Relaxed structures: Ba3Sr

One point defect at a time was put into Ba3Sr: Ba vacancy; H interstitial; N interstitial. The perfect cell has 24 atoms. Its lattice was held, and the atoms relaxed.

Ba3Sr (P63/mmc), relaxed in PBEsol (VASP):
{"group": "P6_3/mmc", "cell": {"a": 8.624, "c": 7.094}, "sites": [["Ba", "6h", 0.1667, 0.3334, 0.75], ["Sr", "2c", "1/3", "2/3", 0.25]]}

A neutral Ba vacancy in Ba3Sr (P63/mmc), 24-atom cell, relaxed in PBEsol (VASP):
23
Lattice="4.3119 7.4684 -7.0944 4.3119 -7.4684 -7.0944 -8.6238 0 -7.0944" pbc="T T T"
Ba 0.022 -2.447 -15.974
Ba -2.108 1.242 -15.951
Sr 0.009 -4.934 -12.463
Ba 0.046 2.518 -12.451
Ba -4.313 -5.018 -12.383
Ba 6.461 -1.302 -12.409
Ba -2.209 -1.222 -12.421
Ba 2.122 -1.226 -12.447
Sr -4.276 2.51 -12.415
Sr 4.355 2.475 -12.368
Ba -2.108 6.249 -12.379
Ba 2.071 -6.239 -8.869
Ba -0.056 -2.556 -8.867
Sr -4.333 -2.464 -8.866
Sr 4.286 -2.505 -8.868
Ba -6.484 1.249 -8.891
Ba -2.159 1.261 -8.876
Sr 0.012 4.948 -8.87
Ba 4.325 4.968 -8.86
Ba 2.152 1.228 -8.845
Ba 2.156 -1.275 -5.327
Ba -2.1 -1.212 -5.321
Ba -0.026 2.505 -5.315

A neutral H interstitial in Ba3Sr (P63/mmc), 24-atom cell, relaxed in PBEsol (VASP):
{"group": "P-1", "cell": {"a": 11.167, "b": 11.167, "c": 11.167, "alpha": 83.95, "beta": 83.95, "gamma": 83.95}, "sites": [["Ba", "2i", 0.0815, 0.25, 0.9157], ["Ba", "2i", 0.0819, 0.9185, 0.7406], ["Ba", "2i", 0.0849, 0.4173, 0.2498], ["Ba", "2i", 0.2414, 0.0797, 0.4194], ["Ba", "2i", 0.246, 0.419, 0.5825], ["Ba", "2i", 0.2491, 0.9173, 0.0809], ["Ba", "2i", 0.4145, 0.587, 0.2507], ["Ba", "2i", 0.4153, 0.2495, 0.0824], ["Ba", "2i", 0.4204, 0.7498, 0.5846], ["H", "1b", 0, 0, 0.5], ["Sr", "2i", 0.0794, 0.7615, 0.4194], ["Sr", "2i", 0.251, 0.5822, 0.9147], ["Sr", "2i", 0.4151, 0.0844, 0.7486]]}

A neutral N interstitial in Ba3Sr (P63/mmc), 24-atom cell, relaxed in PBEsol (VASP):
{"group": "P-1", "cell": {"a": 11.167, "b": 11.167, "c": 11.167, "alpha": 83.95, "beta": 83.95, "gamma": 83.95}, "sites": [["Ba", "2i", 0.0786, 0.9219, 0.7259], ["Ba", "2i", 0.0823, 0.2504, 0.9193], ["Ba", "2i", 0.0845, 0.4263, 0.2496], ["Ba", "2i", 0.2268, 0.0767, 0.4237], ["Ba", "2i", 0.2451, 0.4245, 0.5823], ["Ba", "2i", 0.2497, 0.9158, 0.074], ["Ba", "2i", 0.4111, 0.5924, 0.2506], ["Ba", "2i", 0.4117, 0.2503, 0.0852], ["Ba", "2i", 0.4271, 0.7477, 0.5849], ["N", "1b", 0, 0, 0.5], ["Sr", "2i", 0.0716, 0.7863, 0.4259], ["Sr", "2i", 0.2528, 0.5818, 0.9114], ["Sr", "2i", 0.4171, 0.0856, 0.7491]]}
